Relaxed structures: Ga2AlN3

One point defect at a time was put into Ga2AlN3: N vacancy (site 1 of 3); Ga vacancy (site 1 of 3); H interstitial. The perfect cell has 48 atoms. Its lattice was held, and the atoms relaxed.

Ga2AlN3 (P-4m2), relaxed in r2SCAN+D3(BJ):
{"group": "P-4m2", "cell": {"a": 3.144, "c": 13.299}, "sites": [["Al", "2f", 0.5, 0.5, 0.3351], ["Ga", "1b", 0.5, 0.5, 0], ["Ga", "1d", 0, 0, 0.5], ["Ga", "2e", 0, 0, 0.1703], ["N", "2g", 0, 0.5, 0.2562], ["N", "2g", 0, 0.5, 0.5861], ["N", "2g", 0, 0.5, 0.9149]]}

A neutral N vacancy (site 1 of 3) in Ga2AlN3 (P-4m2), 48-atom cell, spin-polarized, relaxed in r2SCAN:
{"group": "Imm2", "cell": {"a": 6.306, "b": 6.306, "c": 26.681}, "sites": [["Al", "4d", 0, 0.249, 0.5828], ["Al", "4d", 0, 0.2498, 0.9175], ["Al", "4d", 0, 0.25, 0.4173], ["Al", "4d", 0, 0.2521, 0.083], ["Ga", "4c", 0.2453, 0, 0.6674], ["Ga", "4c", 0.2479, 0.5, 0.8345], ["Ga", "4c", 0.2491, 0, 0.1648], ["Ga", "4c", 0.2492, 0, 0.8349], ["Ga", "4c", 0.2498, 0, 0.5], ["Ga", "4c", 0.2499, 0, 0.0003], ["Ga", "4d", 0, 0.2442, 0.7477], ["Ga", "4d", 0, 0.2495, 0.2499], ["N", "2a", 0, 0, 0.0438], ["N", "2a", 0, 0, 0.2075], ["N", "2a", 0, 0, 0.3774], ["N", "2a", 0, 0, 0.543], ["N", "2a", 0, 0, 0.8781], ["N", "2b", 0, 0.5, 0.043], ["N", "2b", 0, 0.5, 0.2082], ["N", "2b", 0, 0.5, 0.3777], ["N", "2b", 0, 0.5, 0.5435], ["N", "2b", 0, 0.5, 0.7068], ["N", "2b", 0, 0.5, 0.8781], ["N", "8e", 0.2479, 0.249, 0.7919], ["N", "8e", 0.2491, 0.248, 0.6224], ["N", "8e", 0.2498, 0.2502, 0.4569]]}

A neutral N vacancy (site 1 of 3) in Ga2AlN3 (P-4m2), 48-atom cell, spin-polarized, relaxed in PBEsol:
{"group": "Imm2", "cell": {"a": 6.311, "b": 6.311, "c": 26.683}, "sites": [["Al", "4d", 0, 0.2493, 0.5827], ["Al", "4d", 0, 0.2498, 0.9175], ["Al", "4d", 0, 0.2499, 0.4174], ["Al", "4d", 0, 0.2516, 0.083], ["Ga", "4c", 0.2441, 0, 0.6668], ["Ga", "4c", 0.2484, 0.5, 0.8346], ["Ga", "4c", 0.2493, 0, 0.165], ["Ga", "4c", 0.2494, 0, 0.8349], ["Ga", "4c", 0.2498, 0, 0.0002], ["Ga", "4c", 0.2499, 0, 0.5], ["Ga", "4d", 0, 0.2442, 0.7481], ["Ga", "4d", 0, 0.2495, 0.2499], ["N", "2a", 0, 0, 0.0436], ["N", "2a", 0, 0, 0.2075], ["N", "2a", 0, 0, 0.3775], ["N", "2a", 0, 0, 0.543], ["N", "2a", 0, 0, 0.8779], ["N", "2b", 0, 0.5, 0.0431], ["N", "2b", 0, 0.5, 0.2078], ["N", "2b", 0, 0.5, 0.3777], ["N", "2b", 0, 0.5, 0.5433], ["N", "2b", 0, 0.5, 0.7071], ["N", "2b", 0, 0.5, 0.8779], ["N", "8e", 0.2486, 0.2489, 0.7919], ["N", "8e", 0.2491, 0.2488, 0.6225], ["N", "8e", 0.2499, 0.2502, 0.4571]]}

A neutral Ga vacancy (site 1 of 3) in Ga2AlN3 (P-4m2), 48-atom cell, spin-polarized, relaxed in r2SCAN (doubtful: the cell, or its vacuum, may be too small for this result):
{"group": "Imm2", "cell": {"a": 6.306, "b": 6.306, "c": 26.681}, "sites": [["Al", "8e", 0.2452, 0.2449, 0.3306], ["Al", "8e", 0.2469, 0.2496, 0.6676], ["Ga", "2a", 0, 0, 0.087], ["Ga", "2a", 0, 0, 0.2482], ["Ga", "2a", 0, 0, 0.417], ["Ga", "2a", 0, 0, 0.5838], ["Ga", "2a", 0, 0, 0.7502], ["Ga", "2a", 0, 0, 0.9034], ["Ga", "2b", 0, 0.5, 0.0899], ["Ga", "2b", 0, 0.5, 0.2492], ["Ga", "2b", 0, 0.5, 0.5847], ["Ga", "2b", 0, 0.5, 0.7486], ["Ga", "2b", 0, 0.5, 0.9141], ["Ga", "8e", 0.2364, 0.2548, 0.002], ["N", "4c", 0.13, 0, 0.9683], ["N", "4c", 0.2425, 0, 0.6286], ["N", "4c", 0.2453, 0.5, 0.9583], ["N", "4c", 0.2464, 0.5, 0.6284], ["N", "4c", 0.2482, 0.5, 0.2928], ["N", "4c", 0.2491, 0.5, 0.7899], ["N", "4d", 0, 0.2242, 0.3689], ["N", "4d", 0, 0.2483, 0.7069], ["N", "4d", 0, 0.2517, 0.2056], ["N", "4d", 0, 0.255, 0.5399], ["N", "4d", 0, 0.2584, 0.8686], ["N", "4d", 0, 0.2587, 0.0479]]}

A neutral Ga vacancy (site 1 of 3) in Ga2AlN3 (P-4m2), 48-atom cell, spin-polarized, relaxed in PBEsol (doubtful: the cell, or its vacuum, may be too small for this result):
{"group": "Imm2", "cell": {"a": 6.311, "b": 6.311, "c": 26.683}, "sites": [["Al", "8e", 0.2448, 0.2551, 0.3306], ["Al", "8e", 0.2468, 0.2504, 0.6676], ["Ga", "2a", 0, 0, 0.09], ["Ga", "2a", 0, 0, 0.2492], ["Ga", "2a", 0, 0, 0.5846], ["Ga", "2a", 0, 0, 0.7486], ["Ga", "2a", 0, 0, 0.9142], ["Ga", "2b", 0, 0.5, 0.087], ["Ga", "2b", 0, 0.5, 0.2481], ["Ga", "2b", 0, 0.5, 0.417], ["Ga", "2b", 0, 0.5, 0.5835], ["Ga", "2b", 0, 0.5, 0.7502], ["Ga", "2b", 0, 0.5, 0.9032], ["Ga", "8e", 0.2363, 0.2453, 0.002], ["N", "4c", 0.1265, 0.5, 0.9687], ["N", "4c", 0.242, 0.5, 0.6285], ["N", "4c", 0.2454, 0, 0.9583], ["N", "4c", 0.2463, 0, 0.6282], ["N", "4c", 0.2482, 0, 0.2927], ["N", "4c", 0.2493, 0, 0.7898], ["N", "4d", 0, 0.2411, 0.8686], ["N", "4d", 0, 0.2412, 0.048], ["N", "4d", 0, 0.2448, 0.5398], ["N", "4d", 0, 0.2482, 0.2056], ["N", "4d", 0, 0.2517, 0.707], ["N", "4d", 0, 0.2753, 0.3691]]}

A neutral Ga vacancy (site 1 of 3) in Ga2AlN3 (P-4m2), 48-atom cell, spin-polarized, relaxed in r2SCAN+D3(BJ) (doubtful: the cell, or its vacuum, may be too small for this result):
{"group": "Imm2", "cell": {"a": 6.287, "b": 6.287, "c": 26.598}, "sites": [["Al", "8e", 0.245, 0.2549, 0.3307], ["Al", "8e", 0.2468, 0.2504, 0.6676], ["Ga", "2a", 0, 0, 0.0899], ["Ga", "2a", 0, 0, 0.2492], ["Ga", "2a", 0, 0, 0.5847], ["Ga", "2a", 0, 0, 0.7487], ["Ga", "2a", 0, 0, 0.9141], ["Ga", "2b", 0, 0.5, 0.087], ["Ga", "2b", 0, 0.5, 0.2481], ["Ga", "2b", 0, 0.5, 0.4171], ["Ga", "2b", 0, 0.5, 0.5837], ["Ga", "2b", 0, 0.5, 0.7502], ["Ga", "2b", 0, 0.5, 0.9032], ["Ga", "8e", 0.2365, 0.2454, 0.0019], ["N", "4c", 0.1303, 0.5, 0.9682], ["N", "4c", 0.2422, 0.5, 0.6286], ["N", "4c", 0.2452, 0, 0.9583], ["N", "4c", 0.2463, 0, 0.6284], ["N", "4c", 0.2481, 0, 0.2928], ["N", "4c", 0.2495, 0, 0.79], ["N", "4d", 0, 0.2413, 0.0479], ["N", "4d", 0, 0.2414, 0.8685], ["N", "4d", 0, 0.2449, 0.5399], ["N", "4d", 0, 0.2483, 0.2055], ["N", "4d", 0, 0.2516, 0.707], ["N", "4d", 0, 0.2746, 0.3692]]}

A neutral H interstitial in Ga2AlN3 (P-4m2), 48-atom cell, relaxed in r2SCAN:
49
Lattice="0 6.3057 0 -6.3057 0 0 3.1528 3.1528 13.3406" pbc="T T T"
N -4.728 3.177 1.12
N -1.577 3.177 1.12
N -4.729 6.329 1.123
N -1.577 6.329 1.123
Ga -3.153 3.172 2.248
Ga 0 3.17 2.242
Ga 0 6.327 2.247
Ga -3.153 6.327 2.25
N -3.153 1.597 3.403
N 0 1.598 3.396
N -3.153 4.748 3.401
N 0 4.744 3.39
Al -4.733 1.597 4.434
Al -1.572 1.597 4.434
Al -4.739 4.742 4.425
Al -1.567 4.742 4.425
N -4.733 3.166 5.503
N -1.573 3.166 5.503
N -4.749 6.321 5.482
N -1.557 6.321 5.482
Ga -3.153 6.252 6.521
Ga -3.153 3.237 6.597
Ga 0 6.328 6.65
Ga 0 3.188 6.651
N -3.153 4.754 7.805
N 0 4.76 7.804
N 0 7.913 7.792
N -3.153 7.733 7.921
H -3.153 6.848 8.483
Al -1.564 4.757 8.864
Al 1.564 4.757 8.864
Al -1.493 7.938 8.913
Al 1.493 7.938 8.913
N -1.571 3.196 9.921
N 1.571 3.196 9.921
N -1.571 6.337 9.916
N 1.571 6.337 9.916
Ga -3.153 3.185 11.071
Ga 0 3.188 11.09
Ga -3.153 6.33 11.082
Ga 0 6.327 11.085
N -3.153 4.755 12.201
N 0 4.757 12.207
N -3.153 7.912 12.193
N 0 7.91 12.2
Ga -1.577 4.753 13.338
Ga 1.577 4.753 13.338
Ga -1.578 7.907 13.333
Ga 1.578 7.907 13.333

A neutral H interstitial in Ga2AlN3 (P-4m2), 48-atom cell, relaxed in PBEsol:
49
Lattice="0 6.3111 0 -6.3111 0 0 3.1555 3.1555 13.3413" pbc="T T T"
N -4.732 3.18 1.118
N -1.579 3.18 1.118
N -4.733 6.334 1.121
N -1.578 6.334 1.121
Ga -3.156 3.175 2.247
Ga 0 3.173 2.241
Ga -3.156 6.332 2.249
Ga 0 6.332 2.247
N -3.156 1.598 3.397
N 0 1.6 3.391
N 0 4.747 3.386
N -3.156 4.752 3.396
Al -4.737 1.598 4.433
Al -1.574 1.598 4.433
Al -4.742 4.744 4.425
Al -1.569 4.744 4.425
N -4.735 3.167 5.507
N -1.576 3.167 5.507
N -4.754 6.326 5.482
N -1.557 6.326 5.482
Ga -3.156 6.258 6.519
Ga -3.156 3.233 6.607
Ga 0 6.333 6.649
Ga 0 3.193 6.651
N -3.156 4.761 7.805
N 0 4.766 7.802
N 0 7.921 7.787
N -3.156 7.732 7.921
H -3.156 6.831 8.5
Al -1.566 4.764 8.865
Al 1.566 4.764 8.865
Al -1.494 7.948 8.911
Al 1.494 7.948 8.911
N -1.573 3.202 9.926
N 1.573 3.202 9.926
N -1.573 6.345 9.92
N 1.573 6.345 9.92
Ga -3.156 3.189 11.073
Ga 0 3.192 11.09
Ga -3.156 6.337 11.083
Ga 0 6.334 11.085
N -3.156 4.761 12.202
N 0 4.762 12.209
N -3.156 7.92 12.195
N 0 7.918 12.202
Ga -1.579 4.757 13.338
Ga 1.579 4.757 13.338
Ga -1.579 7.915 13.333
Ga 1.579 7.915 13.333

A neutral H interstitial in Ga2AlN3 (P-4m2), 48-atom cell, relaxed in r2SCAN+D3(BJ):
49
Lattice="0 6.2873 0 -6.2873 0 0 3.1437 3.1437 13.2989" pbc="T T T"
N -4.715 3.168 1.117
N -1.573 3.168 1.117
N -4.715 6.31 1.12
N -1.572 6.31 1.12
Ga -3.144 3.163 2.242
Ga 0 3.161 2.236
Ga -3.144 6.308 2.244
Ga 0 6.308 2.242
N -3.144 1.592 3.393
N 0 1.594 3.385
N -3.144 4.734 3.391
N 0 4.729 3.38
Al -4.719 1.592 4.421
Al -1.568 1.592 4.421
Al -4.725 4.726 4.412
Al -1.562 4.726 4.412
N -4.718 3.156 5.487
N -1.569 3.156 5.487
N -4.736 6.302 5.464
N -1.551 6.302 5.464
Ga -3.144 6.232 6.499
Ga -3.144 3.22 6.583
Ga 0 3.18 6.63
Ga 0 6.309 6.629
N -3.144 4.741 7.781
N 0 4.747 7.78
N 0 7.89 7.767
N -3.144 7.715 7.893
H -3.144 6.828 8.454
Al -1.56 4.744 8.836
Al 1.56 4.744 8.836
Al -1.489 7.917 8.883
Al 1.489 7.917 8.883
N -1.567 3.188 9.89
N 1.567 3.188 9.89
N -1.567 6.319 9.884
N 1.567 6.319 9.884
Ga -3.144 3.176 11.036
Ga -3.144 6.312 11.047
Ga 0 6.31 11.049
Ga 0 3.18 11.054
N -3.144 4.742 12.163
N 0 4.744 12.169
N -3.144 7.889 12.155
N 0 7.887 12.162
Ga -1.573 4.739 13.296
Ga 1.573 4.739 13.296
Ga -1.573 7.884 13.291
Ga 1.573 7.884 13.291
